AlGa4NPAs3 (Cm)

This crystal was built from Ga5NPAs3 (Cm; itself made from GaAs by substitution) by replacing 20% of the Ga by Al in an ordered pattern.

Method
The geometry is from r2SCAN (our DFT code, 500 eV cutoff) under symmetry constraints. Single-point runs followed with G0W0@HSE06 (VASP). Values from PBEsol (our DFT code) follow a separate relaxation.

Computing times, on virtual CPUs of a shared AMD EPYC server
Method | k-points | One run
r2SCAN (our DFT code) | 7×7×7 | 3.6 min on 1 CPU
PBEsol (our DFT code) | 7×7×7 | 2.8 min on 1 CPU
HSE06 (our DFT code) | 4×4×4 | 2 min on 2 CPUs
G0W0@HSE06 (VASP) | 3×3×3 | not given
evGW0@r2SCAN (VASP) | 3×3×3 | not given
One run is the wall time to compute the 10-atom cell from scratch, at fixed geometry with those k-points, plus any analysis of its bands, orbitals and charges, which differs between methods. Semilocal runs correct the energies, forces and stresses of HSE06 (our DFT code) for a coarse k-mesh, and a single run's time leaves them out.

The G0W0@HSE06 gap is rough, as its basis and k-mesh aren't fully converged. The formation energy's elemental references include orthorhombic P.

Properties
Band gap (eV): r2SCAN gives 0.50, G0W0@HSE06 gives 1.27, PBEsol gives 0.08
Formation energy (eV/atom): r2SCAN gives −0.409, PBEsol gives −0.292
Volume per atom (Å³): r2SCAN gives 19.56, PBEsol gives 19.46
Harmonic-mean electron mass (m_e): r2SCAN gives 0.092

In r2SCAN the gap is nearly direct; the valence edge is mainly As p. The self-consistent evGW0@r2SCAN in the program VASP gives a band gap of 1.11 eV.

Stability
At 0 K, r2SCAN finds no imaginary vibration at the zone centre. Its r2SCAN energy of mixing from Ga5NPAs3 and Al5NPAs3 in the Cm structure is +29 meV/atom.

Structure
The crystal is monoclinic, Cm (No. 8), with a = 12.637 Å, b = 3.827 Å, c = 9.342 Å, β = 120.0°. Its sites are N 2a (0.7997, 0, 0.444); P 2a (0.2066, 0, 0.073); Al 2a (0.9987, 0, 0.993); Ga 2a (0.6315, 0, 0.407), 2a (0.1939, 0, 0.813), 2a (0.8029, 0, 0.236), 2a (0.3756, 0, 0.556); As 2a (0.3906, 0, 0.827), 2a (0.0072, 0, 0.258), 2a (0.5933, 0, 0.642).